Computed properties of SnGeS4 (P3m1)

The starting structure is that of SnS2 (P6_3mc), with 1/2 of the Sn replaced by Ge in one ordered arrangement.

The geometry is from r2SCAN+D3(BJ) (VASP, 500 eV cutoff) under symmetry constraints. Values from PBE+D3(BJ) (GPAW) and the machine-learned potential PET-OMat-S+D3(BJ) follow a separate relaxation.

Computing times, on virtual CPUs of a shared server
Method | k-points | One run
r2SCAN+D3(BJ) (VASP) | 9×9×3 | not given
r2SCAN+D3(BJ) (GPAW) | 9×9×3 | 2.4 min on 2 CPUs
PBE+D3(BJ) (GPAW) | 9×9×3 | 50 s on 2 CPUs
MS2 (GPAW) | 9×9×3 | 1.9 min on 2 CPUs
PET-OMat-S+D3(BJ) | n/a | under 1 s on 1 CPU
One run is the wall time to compute the 6-atom cell from scratch, at fixed geometry with those k-points, plus any analysis of its bands, orbitals and charges, which differs between methods.

The formation energy's elemental references include the S8 molecule.

The crystal is trigonal (P3m1). Its primitive cell in JSON:
{"lattice_angstrom": [[3.5346, 0.0, 0.0], [-1.7673, 3.061, 0.0], [0.0, 0.0, 11.8189]], "species": ["S", "S", "S", "S", "Ge", "Sn"], "fractional": [[0.6667, 0.3333, 0.752], [0.3333, 0.6667, 0.2391], [0.0, 0.0, 0.0114], [0.0, 0.0, 0.4974], [0.6667, 0.3333, 0.1254], [0.3333, 0.6667, 0.6247]]}

Sn has 6 S at 2.54 Å; Ge has 6 S at 2.44 to 2.45 Å.

Formation energy (eV/atom): r2SCAN+D3(BJ) gives −0.434, PBE+D3(BJ) gives −0.436, PET-OMat-S+D3(BJ) gives −0.429
Bulk modulus (GPa): PBE+D3(BJ) gives 38, PET-OMat-S+D3(BJ) gives 37
Shear modulus (GPa): PBE+D3(BJ) gives 25, PET-OMat-S+D3(BJ) gives 17

At 0 K, PET-OMat-S+D3(BJ) finds no imaginary vibration in a supercell of 24 atoms.